Relaxed structures: V5P3

One point defect at a time was put into V5P3: V interstitial; C interstitial. The perfect cell has 32 atoms. Its lattice was held, and the atoms relaxed.

A neutral V interstitial in V5P3 (P63/mcm), 32-atom cell, relaxed in r2SCAN (doubtful: the result may have an error that comes from the set-up or the analysis):
{"group": "P-62m", "cell": {"a": 6.91, "c": 9.559}, "sites": [["P", "3f", 0, 0.3793, 0], ["P", "3g", 0, 0.3505, 0.5], ["P", "6i", 0, 0.6059, 0.2438], ["V", "1b", 0, 0, 0.5], ["V", "3f", 0, 0.739, 0], ["V", "3g", 0, 0.6782, 0.5], ["V", "4h", "1/3", "2/3", 0.1249], ["V", "4h", "1/3", "2/3", 0.3731], ["V", "6i", 0, 0.2333, 0.2576]]}

A neutral V interstitial in V5P3 (P63/mcm), 32-atom cell, relaxed in PBEsol (doubtful: the result may have an error that comes from the set-up or the analysis):
{"group": "P-62m", "cell": {"a": 6.871, "c": 9.495}, "sites": [["P", "3f", 0, 0.382, 0], ["P", "3g", 0, 0.352, 0.5], ["P", "6i", 0, 0.6052, 0.2439], ["V", "1b", 0, 0, 0.5], ["V", "3f", 0, 0.7424, 0], ["V", "3g", 0, 0.6797, 0.5], ["V", "4h", "1/3", "2/3", 0.125], ["V", "4h", "1/3", "2/3", 0.3733], ["V", "6i", 0, 0.2343, 0.2567]]}

A neutral C interstitial in V5P3 (P63/mcm), 32-atom cell, relaxed in r2SCAN:
{"group": "P-31m", "cell": {"a": 6.91, "c": 9.559}, "sites": [["C", "1a", 0, 0, 0], ["P", "6k", 0, 0.3847, 0.3778], ["P", "6k", 0, 0.3947, 0.8697], ["V", "2c", "1/3", "2/3", 0], ["V", "2d", "1/3", "2/3", 0.5], ["V", "4h", "1/3", "2/3", 0.2517], ["V", "6k", 0, 0.2451, 0.1215], ["V", "6k", 0, 0.2543, 0.6274]]}

A neutral C interstitial in V5P3 (P63/mcm), 32-atom cell, relaxed in PBEsol:
{"group": "P-31m", "cell": {"a": 6.871, "c": 9.495}, "sites": [["C", "1a", 0, 0, 0], ["P", "6k", 0, 0.3865, 0.3776], ["P", "6k", 0, 0.3951, 0.87], ["V", "2c", "1/3", "2/3", 0], ["V", "2d", "1/3", "2/3", 0.5], ["V", "4h", "1/3", "2/3", 0.2515], ["V", "6k", 0, 0.2446, 0.1219], ["V", "6k", 0, 0.2523, 0.6268]]}
